Orthorhombic V2WMoP4 from first principles

This crystal was derived from Nb2WMoN4 (Pmm2; itself made from WN by substitution) by replacing Nb by V, then replacing N by P.

Method
The geometry is from r2SCAN (VASP, 520 eV cutoff) under symmetry constraints. Values from the machine-learned potential MACE-MPA-0 and rVV10 (VASP) follow a separate relaxation.

Computing times, on virtual CPUs of a shared server
Method | k-points | One run
r2SCAN (VASP) | 11×6×6 | 5.3 min on 2 CPUs
rVV10 (VASP) | 11×6×6 | 3.2 min on 4 CPUs
revTPSS (VASP) | 11×6×6 | 7.6 min on 2 CPUs
MACE-MPA-0 | n/a | under 1 s on 1 CPU
One run is the wall time to compute the 8-atom cell from scratch, at fixed geometry with those k-points, plus any analysis of its bands, orbitals and charges, which differs between methods.

The density of states is a broadened average over interpolated bands, and can be 20% or more from the value at the Fermi level itself. The formation energy's elemental references include orthorhombic P.

Structure
The crystal is orthorhombic (Pmm2). Its primitive cell in fractional coordinates:
a, b, c = 3.186, 6.308, 5.519 Å; α, β, γ = 90°, 90°, 90°
P 0.5 0.757 0.1671
P 0.5 0.243 0.1671
P 0 0.7581 0.6662
P 0 0.2419 0.6662
V 0 0 0.9993
V 0.5 0 0.5008
Mo 0.5 0.5 0.5005
W 0 0.5 0.9993

Properties
Property | Method and value
Formation energy (eV/atom) | r2SCAN gives −0.735, MACE-MPA-0 gives −0.644
Volume per atom (Å³) | r2SCAN gives 13.86, MACE-MPA-0 gives 13.75, rVV10 gives 14.32
Bulk modulus (GPa) | MACE-MPA-0 gives 221
Density of states at E_F (states/eV per atom) | r2SCAN gives 0.55, rVV10 gives 0.60

It has no band gap in r2SCAN, and the states at the Fermi level are mainly V d and Mo d.

Stability
At 0 K, MACE-MPA-0 finds no imaginary vibration in a supercell of 32 atoms.